Orthorhombic KMnAlF6 from first principles

The starting structure is that of KNiAlF6 (Imma), with Ni replaced by Mn.

Method
VASP relaxed the atoms and the lattice in PBE+U, with PBE PAW potentials (F, Al, K_sv, Mn_pv), a 520 eV cutoff, Gaussian smearing of 0.05 eV, U = 3.9 eV on Mn d and 4×4×4 k-points along the computed cell's own vectors. r2SCAN was run once at that geometry, with no U, from the same starting spins. The spins are collinear and spin–orbit coupling is left out, so no moment has an orbital part. An atom's moment is the part within a sphere round it, so the atoms' moments needn't add up to the cell's. In a test, such moments on V to Ni lay typically 0.2 to 0.4 μB from measured ordered moments. In a test, a search of spin orders like the one below ended with antiparallel spins for three in four known antiferromagnets, and with parallel ones for seven in eight ferromagnets.

Computing times, on virtual CPUs of a shared server
Method | k-points | Work | Runs | Total CPU time
PBE+U (VASP) | 4×4×4 | 1 cell of 18 atoms, relaxed | 5 | 1.9 h
r2SCAN (VASP) | 4×4×4 | 1 cell of 18 atoms, fixed geometry | 1 | 60 min
A total includes any relaxation, mostly from another method's geometry, and further runs for band edges, spin states, other properties or references, whose cells and meshes can differ.

The PBE+U formation energy is against the pure elements, each relaxed by the same method but with no U on Mn. It includes the fitted corrections of Wang et al. (2021) that the Materials Project uses: −0.462 eV for each F and −1.668 eV for each Mn. In a test on known compounds, such values lay typically 0.05 eV per atom from measured enthalpies, and over 0.18 in one case of ten. It doesn't show whether the crystal is stable against other compounds.

Structure
The crystal is orthorhombic (Imma). Its 18-atom cell in extended XYZ format, in Å:
18
Lattice="-3.6175 3.671 5.098 3.6175 -3.671 5.098 3.6175 3.671 -5.098" pbc="T T T"
F 3.617 1.836 2.79
F 3.617 1.836 -1.027
F 1.67 -0.548 6.372
F 1.947 0.548 1.274
F 5.288 0.548 1.274
F 1.947 3.123 1.274
F 0 1.836 2.308
F 0 1.836 6.125
F 1.947 4.219 -1.274
F 1.67 3.123 3.824
F -1.67 3.123 3.824
F 1.67 0.548 3.824
Al 1.809 1.836 2.549
Al -1.809 1.836 2.549
K 3.617 -1.836 3.84
K 0 5.507 1.258
Mn 3.617 0 0
Mn 0 0 5.098

Spin moments in μB, in the same order of atoms:
PBE+U: 0.00 0.00 −0.02 0.02 0.02 −0.02 0.00 0.00 −0.02 0.02 0.02 −0.02 0.00 0.00 0.00 0.00 4.68 −4.68
r2SCAN: 0.00 0.00 −0.02 0.02 0.02 −0.02 0.00 0.00 −0.02 0.02 0.02 −0.02 0.00 0.00 0.00 0.00 4.63 −4.63

Results
Property | Method and value
Net spin moment of the 18-atom cell | PBE+U gives 0.00 μB, r2SCAN gives 0.00 μB
Formation energy | PBE+U gives −3.432 eV/atom
Volume | PBE+U gives 15.04 Å³ per atom

In PBE+U the state given has antiparallel spins that cancel, and a gap at the computed k-points. Its spins started with sizes of 5 μB on Mn. The crystal was first relaxed from a start with parallel spins, and one other pattern of signs was then tried at that geometry. That lay 6 meV per atom of Mn below the first state, so it was relaxed in its turn and is the one given. The first had parallel spins, with a net moment of 10.00 μB for this cell. So small a difference leaves the true order open. The relaxation kept the symmetry of the atoms and their starting spins. Any distortions of under 0.02 Å were then averaged out.